Trigonal SrPbCu2O2S2 from first principles

This crystal was derived from SrPbZn2O2S2 (P3m1) by replacing Zn by Cu.

How was it computed?
The geometry is from r2SCAN+rVV10 (our DFT code, 500 eV cutoff) under symmetry constraints. Values from rVV10 (our DFT code) follow a separate relaxation.

Computing times, on virtual CPUs of a shared AMD EPYC server
Method | k-points | One run
r2SCAN+rVV10 (our DFT code) | 12×12×3 | 77 s on 1 CPU
rVV10 (our DFT code) | 12×12×3 | 57 s on 1 CPU
r2SCAN+rVV10 (VASP) | 12×12×3 | not given
mBEEF (VASP) | 12×12×3 | not given
HSE03 (our DFT code) | 7×7×2 | 65 s on 2 CPUs
HSE06 (VASP) | 7×7×2 | not given
One run is the wall time to compute the 8-atom cell from scratch, at fixed geometry with those k-points, plus any analysis of its bands, orbitals and charges, which differs between methods.

The formation energy's elemental references include the S8 molecule. The density of states is a broadened average over interpolated bands, and can be 20% or more from the value at the Fermi level itself.

Where are the atoms?
data_SrPbCu2O2S2
_symmetry_space_group_name_H-M 'P3m1'
_symmetry_Int_Tables_number 156
_cell_length_a 3.793
_cell_length_b 3.793
_cell_length_c 11.538
_cell_angle_alpha 90
_cell_angle_beta 90
_cell_angle_gamma 120
loop_
_atom_site_label
_atom_site_fract_x
_atom_site_fract_y
_atom_site_fract_z
O1 0 0 0.0654
O2 0 0 0.5778
S1 0.3333 0.6667 0.2908
S2 0.6667 0.3333 0.7948
Cu1 0 0 0.2295
Cu2 0 0 0.7475
Sr1 0.3333 0.6667 0.9949
Pb1 0.6667 0.3333 0.4986

What does the calculation predict?
Property | r2SCAN+rVV10 | rVV10
Formation energy (eV/atom) | −1.162 | −1.140
Volume per atom (Å³) | 17.97 | 18.86
Bulk modulus (GPa) | n/a | 67
Density of states at E_F (states/eV per atom) | 0.73 | 0.83
Shear modulus (GPa) | n/a | 22
Highest phonon at Γ (cm⁻¹) | 510 | 471

It has no band gap in r2SCAN+rVV10, and the states at the Fermi level are mainly Cu d, S p and O p.

What is known of its stability?
At 0 K, r2SCAN+rVV10 finds no imaginary vibration at the zone centre.